Relaxed structures: SnSi5N8

In SnSi5N8, a fraction x of the Si atoms was replaced by Ge. Every composition used one cell of 14 atoms with 5 of these sites, and the atoms and the lattice relaxed.

SnSi5N8 (Pm), relaxed in mBEEF (VASP):
{"group": "Pm", "cell": {"a": 7.706, "b": 2.977, "c": 7.845, "beta": 119.09}, "sites": [["N", "1a", 0.3067, 0, 0.6531], ["N", "1a", 0.328, 0, 0.0292], ["N", "1a", 0.6993, 0, 0.6352], ["N", "1a", 0.971, 0, 0.3175], ["N", "1b", 0.0279, 0.5, 0.7072], ["N", "1b", 0.2923, 0.5, 0.327], ["N", "1b", 0.6608, 0.5, 0.3247], ["N", "1b", 0.7183, 0.5, 0.0045], ["Si", "1a", 0.1659, 0, 0.771], ["Si", "1a", 0.224, 0, 0.4041], ["Si", "1b", 0.4026, 0.5, 0.1742], ["Si", "1b", 0.7685, 0.5, 0.5767], ["Si", "1b", 0.835, 0.5, 0.2476], ["Sn", "1a", 0.5997, 0, 0.8279]]}

SnSi5N8 (Pm), relaxed in HSEsol+SOC (our DFT code):
{"group": "Pm", "cell": {"a": 7.682, "b": 2.971, "c": 7.814, "beta": 119.11}, "sites": [["N", "1a", 0.3084, 0, 0.6535], ["N", "1a", 0.3286, 0, 0.0277], ["N", "1a", 0.698, 0, 0.6371], ["N", "1a", 0.9723, 0, 0.3181], ["N", "1b", 0.027, 0.5, 0.7055], ["N", "1b", 0.2937, 0.5, 0.3266], ["N", "1b", 0.6611, 0.5, 0.3254], ["N", "1b", 0.7137, 0.5, 0.0046], ["Si", "1a", 0.1653, 0, 0.7691], ["Si", "1a", 0.2261, 0, 0.4042], ["Si", "1b", 0.4033, 0.5, 0.1728], ["Si", "1b", 0.7671, 0.5, 0.5772], ["Si", "1b", 0.8361, 0.5, 0.2489], ["Sn", "1a", 0.5991, 0, 0.8293]]}

SnSi5N8 (Pm), relaxed in LDA (CP2K):
{"group": "Pm", "cell": {"a": 7.657, "b": 2.969, "c": 7.815, "beta": 119.31}, "sites": [["N", "1a", 0.3118, 0, 0.6555], ["N", "1a", 0.3274, 0, 0.0264], ["N", "1a", 0.6943, 0, 0.6357], ["N", "1a", 0.9733, 0, 0.3202], ["N", "1b", 0.0256, 0.5, 0.7033], ["N", "1b", 0.2943, 0.5, 0.3266], ["N", "1b", 0.6606, 0.5, 0.325], ["N", "1b", 0.7134, 0.5, 0.0045], ["Si", "1a", 0.1646, 0, 0.7674], ["Si", "1a", 0.2285, 0, 0.4055], ["Si", "1b", 0.4017, 0.5, 0.1711], ["Si", "1b", 0.7646, 0.5, 0.5765], ["Si", "1b", 0.837, 0.5, 0.25], ["Sn", "1a", 0.6028, 0, 0.8322]]}

SnSi3Ge2N8 (Pm), relaxed in HSE06 (our DFT code):
{"group": "Pm", "cell": {"a": 7.878, "b": 3.044, "c": 7.97, "beta": 118.98}, "sites": [["Ge", "1a", 0.1643, 0, 0.7696], ["Ge", "1b", 0.8376, 0.5, 0.2484], ["N", "1a", 0.3139, 0, 0.6495], ["N", "1a", 0.3338, 0, 0.04], ["N", "1a", 0.7011, 0, 0.6388], ["N", "1a", 0.9838, 0, 0.3155], ["N", "1b", 0.0157, 0.5, 0.6983], ["N", "1b", 0.2977, 0.5, 0.3303], ["N", "1b", 0.657, 0.5, 0.3304], ["N", "1b", 0.6969, 0.5, 0.9939], ["Si", "1a", 0.2317, 0, 0.4047], ["Si", "1b", 0.405, 0.5, 0.1787], ["Si", "1b", 0.763, 0.5, 0.5774], ["Sn", "1a", 0.5984, 0, 0.8244]]}

SnSi3Ge2N8 (Pm), relaxed in HSEsol+SOC (our DFT code):
{"group": "Pm", "cell": {"a": 7.832, "b": 3.029, "c": 7.93, "beta": 118.89}, "sites": [["Ge", "1a", 0.1632, 0, 0.7688], ["Ge", "1b", 0.8388, 0.5, 0.2495], ["N", "1a", 0.3141, 0, 0.6503], ["N", "1a", 0.3337, 0, 0.0385], ["N", "1a", 0.6984, 0, 0.6376], ["N", "1a", 0.9847, 0, 0.3174], ["N", "1b", 0.0146, 0.5, 0.698], ["N", "1b", 0.2982, 0.5, 0.3301], ["N", "1b", 0.6568, 0.5, 0.3296], ["N", "1b", 0.7001, 0.5, 0.9949], ["Si", "1a", 0.2329, 0, 0.4053], ["Si", "1b", 0.4049, 0.5, 0.1775], ["Si", "1b", 0.7612, 0.5, 0.5767], ["Sn", "1a", 0.5983, 0, 0.8257]]}

SnSi3Ge2N8 (Pm), relaxed in LDA (CP2K):
{"group": "Pm", "cell": {"a": 7.785, "b": 3.022, "c": 7.915, "beta": 118.91}, "sites": [["Ge", "1a", 0.162, 0, 0.7677], ["Ge", "1b", 0.8396, 0.5, 0.249], ["N", "1a", 0.3163, 0, 0.6526], ["N", "1a", 0.3332, 0, 0.0368], ["N", "1a", 0.6937, 0, 0.6355], ["N", "1a", 0.9851, 0, 0.3189], ["N", "1b", 0.0136, 0.5, 0.698], ["N", "1b", 0.2995, 0.5, 0.3307], ["N", "1b", 0.6575, 0.5, 0.3288], ["N", "1b", 0.7003, 0.5, 0.995], ["Si", "1a", 0.2353, 0, 0.407], ["Si", "1b", 0.4043, 0.5, 0.1757], ["Si", "1b", 0.7588, 0.5, 0.5756], ["Sn", "1a", 0.6007, 0, 0.8285]]}

SnSi2Ge3N8 (Pm), relaxed in mBEEF (VASP):
{"group": "Pm", "cell": {"a": 7.962, "b": 3.07, "c": 8.076, "beta": 119.48}, "sites": [["Ge", "1a", 0.1657, 0, 0.7639], ["Ge", "1b", 0.4009, 0.5, 0.1765], ["Ge", "1b", 0.8357, 0.5, 0.2472], ["N", "1a", 0.315, 0, 0.649], ["N", "1a", 0.325, 0, 0.0284], ["N", "1a", 0.7112, 0, 0.6451], ["N", "1a", 0.9804, 0, 0.3111], ["N", "1b", 0.0203, 0.5, 0.6956], ["N", "1b", 0.2934, 0.5, 0.3379], ["N", "1b", 0.6664, 0.5, 0.338], ["N", "1b", 0.6859, 0.5, 0.9948], ["Si", "1a", 0.2276, 0, 0.4066], ["Si", "1b", 0.7705, 0.5, 0.582], ["Sn", "1a", 0.602, 0, 0.8238]]}

SnSi2Ge3N8 (Pm), relaxed in HSE06 (our DFT code):
{"group": "Pm", "cell": {"a": 7.964, "b": 3.07, "c": 8.047, "beta": 119.14}, "sites": [["Ge", "1a", 0.1626, 0, 0.7631], ["Ge", "1b", 0.4043, 0.5, 0.1766], ["Ge", "1b", 0.8387, 0.5, 0.2477], ["N", "1a", 0.3141, 0, 0.6493], ["N", "1a", 0.3275, 0, 0.0274], ["N", "1a", 0.7067, 0, 0.645], ["N", "1a", 0.9829, 0, 0.3117], ["N", "1b", 0.0172, 0.5, 0.6955], ["N", "1b", 0.2953, 0.5, 0.338], ["N", "1b", 0.668, 0.5, 0.3382], ["N", "1b", 0.6879, 0.5, 0.9943], ["Si", "1a", 0.2295, 0, 0.4067], ["Si", "1b", 0.7675, 0.5, 0.5821], ["Sn", "1a", 0.5977, 0, 0.8245]]}

SnSi2Ge3N8 (Pm), relaxed in HSEsol+SOC (our DFT code):
{"group": "Pm", "cell": {"a": 7.919, "b": 3.054, "c": 8.005, "beta": 119.09}, "sites": [["Ge", "1a", 0.162, 0, 0.7625], ["Ge", "1b", 0.4047, 0.5, 0.1755], ["Ge", "1b", 0.8395, 0.5, 0.2487], ["N", "1a", 0.3142, 0, 0.6495], ["N", "1a", 0.3278, 0, 0.0264], ["N", "1a", 0.7051, 0, 0.6448], ["N", "1a", 0.9835, 0, 0.3126], ["N", "1b", 0.0166, 0.5, 0.6951], ["N", "1b", 0.2962, 0.5, 0.3375], ["N", "1b", 0.6677, 0.5, 0.3379], ["N", "1b", 0.6884, 0.5, 0.9954], ["Si", "1a", 0.2306, 0, 0.4067], ["Si", "1b", 0.7663, 0.5, 0.582], ["Sn", "1a", 0.5974, 0, 0.8256]]}

SnSi2Ge3N8 (Pm), relaxed in LDA (CP2K):
{"group": "Pm", "cell": {"a": 7.869, "b": 3.045, "c": 7.985, "beta": 119.13}, "sites": [["Ge", "1a", 0.1612, 0, 0.762], ["Ge", "1b", 0.4038, 0.5, 0.1739], ["Ge", "1b", 0.8401, 0.5, 0.2485], ["N", "1a", 0.316, 0, 0.6516], ["N", "1a", 0.3276, 0, 0.0255], ["N", "1a", 0.7005, 0, 0.6426], ["N", "1a", 0.9841, 0, 0.314], ["N", "1b", 0.0156, 0.5, 0.695], ["N", "1b", 0.2981, 0.5, 0.3381], ["N", "1b", 0.6673, 0.5, 0.3363], ["N", "1b", 0.6897, 0.5, 0.9954], ["Si", "1a", 0.2331, 0, 0.4082], ["Si", "1b", 0.7635, 0.5, 0.5805], ["Sn", "1a", 0.5994, 0, 0.8283]]}

SnSiGe4N8 (Pm), relaxed in r2SCAN (our DFT code):
{"group": "Pm", "cell": {"a": 7.994, "b": 3.105, "c": 8.108, "beta": 118.85}, "sites": [["Ge", "1a", 0.1641, 0, 0.7726], ["Ge", "1a", 0.2355, 0, 0.4052], ["Ge", "1b", 0.7563, 0.5, 0.5745], ["Ge", "1b", 0.8368, 0.5, 0.2465], ["N", "1a", 0.3179, 0, 0.6612], ["N", "1a", 0.3383, 0, 0.0374], ["N", "1a", 0.6783, 0, 0.6332], ["N", "1a", 0.9769, 0, 0.3259], ["N", "1b", 0.0213, 0.5, 0.7092], ["N", "1b", 0.2974, 0.5, 0.3172], ["N", "1b", 0.6514, 0.5, 0.3168], ["N", "1b", 0.7218, 0.5, 0.9945], ["Si", "1b", 0.4047, 0.5, 0.1713], ["Sn", "1a", 0.5993, 0, 0.8344]]}

SnSiGe4N8 (Pm), relaxed in HSE06 (our DFT code):
{"group": "Pm", "cell": {"a": 8.006, "b": 3.104, "c": 8.108, "beta": 119.07}, "sites": [["Ge", "1a", 0.1661, 0, 0.7728], ["Ge", "1a", 0.2344, 0, 0.404], ["Ge", "1b", 0.7589, 0.5, 0.5764], ["Ge", "1b", 0.8352, 0.5, 0.2457], ["N", "1a", 0.3181, 0, 0.6601], ["N", "1a", 0.3377, 0, 0.0382], ["N", "1a", 0.6844, 0, 0.6379], ["N", "1a", 0.9756, 0, 0.3216], ["N", "1b", 0.0237, 0.5, 0.708], ["N", "1b", 0.2984, 0.5, 0.3184], ["N", "1b", 0.6523, 0.5, 0.3187], ["N", "1b", 0.7113, 0.5, 0.9935], ["Si", "1b", 0.4052, 0.5, 0.1722], ["Sn", "1a", 0.5987, 0, 0.8326]]}

SnSiGe4N8 (Pm), relaxed in HSEsol+SOC (our DFT code):
{"group": "Pm", "cell": {"a": 7.952, "b": 3.086, "c": 8.06, "beta": 118.99}, "sites": [["Ge", "1a", 0.1646, 0, 0.7717], ["Ge", "1a", 0.2361, 0, 0.4049], ["Ge", "1b", 0.7569, 0.5, 0.5755], ["Ge", "1b", 0.8369, 0.5, 0.2471], ["N", "1a", 0.3182, 0, 0.6607], ["N", "1a", 0.3375, 0, 0.0366], ["N", "1a", 0.6809, 0, 0.636], ["N", "1a", 0.9772, 0, 0.3239], ["N", "1b", 0.022, 0.5, 0.7074], ["N", "1b", 0.2988, 0.5, 0.3182], ["N", "1b", 0.6523, 0.5, 0.3181], ["N", "1b", 0.7147, 0.5, 0.9947], ["Si", "1b", 0.405, 0.5, 0.171], ["Sn", "1a", 0.5988, 0, 0.834]]}

SnGe5N8 (Pm), relaxed in HSE06 (our DFT code):
{"group": "Pm", "cell": {"a": 8.119, "b": 3.134, "c": 8.191, "beta": 119.42}, "sites": [["Ge", "1a", 0.166, 0, 0.7654], ["Ge", "1a", 0.2305, 0, 0.4038], ["Ge", "1b", 0.4048, 0.5, 0.1702], ["Ge", "1b", 0.7655, 0.5, 0.5836], ["Ge", "1b", 0.8349, 0.5, 0.2456], ["N", "1a", 0.3181, 0, 0.6577], ["N", "1a", 0.3318, 0, 0.0261], ["N", "1a", 0.6971, 0, 0.6503], ["N", "1a", 0.9733, 0, 0.3136], ["N", "1b", 0.027, 0.5, 0.7024], ["N", "1b", 0.2971, 0.5, 0.3264], ["N", "1b", 0.6635, 0.5, 0.3289], ["N", "1b", 0.6932, 0.5, 0.9943], ["Sn", "1a", 0.5971, 0, 0.8317]]}

SnGe5N8 (Pm), relaxed in HSEsol+SOC (our DFT code):
{"group": "Pm", "cell": {"a": 8.065, "b": 3.114, "c": 8.143, "beta": 119.36}, "sites": [["Ge", "1a", 0.1649, 0, 0.7645], ["Ge", "1a", 0.232, 0, 0.4042], ["Ge", "1b", 0.405, 0.5, 0.1692], ["Ge", "1b", 0.7638, 0.5, 0.583], ["Ge", "1b", 0.8363, 0.5, 0.247], ["N", "1a", 0.3181, 0, 0.6578], ["N", "1a", 0.3321, 0, 0.0249], ["N", "1a", 0.6946, 0, 0.6491], ["N", "1a", 0.9747, 0, 0.3154], ["N", "1b", 0.0256, 0.5, 0.7018], ["N", "1b", 0.2978, 0.5, 0.326], ["N", "1b", 0.6633, 0.5, 0.3286], ["N", "1b", 0.695, 0.5, 0.9955], ["Sn", "1a", 0.5969, 0, 0.8328]]}

SnGe5N8 (Pm), relaxed in LDA (CP2K):
{"group": "Pm", "cell": {"a": 8.021, "b": 3.098, "c": 8.106, "beta": 119.47}, "sites": [["Ge", "1a", 0.1643, 0, 0.7631], ["Ge", "1a", 0.2332, 0, 0.4048], ["Ge", "1b", 0.4048, 0.5, 0.1684], ["Ge", "1b", 0.7624, 0.5, 0.5829], ["Ge", "1b", 0.8367, 0.5, 0.2476], ["N", "1a", 0.3196, 0, 0.6587], ["N", "1a", 0.3321, 0, 0.0239], ["N", "1a", 0.6924, 0, 0.6485], ["N", "1a", 0.9756, 0, 0.3168], ["N", "1b", 0.0245, 0.5, 0.7002], ["N", "1b", 0.2984, 0.5, 0.326], ["N", "1b", 0.6636, 0.5, 0.3288], ["N", "1b", 0.6941, 0.5, 0.996], ["Sn", "1a", 0.5983, 0, 0.8345]]}
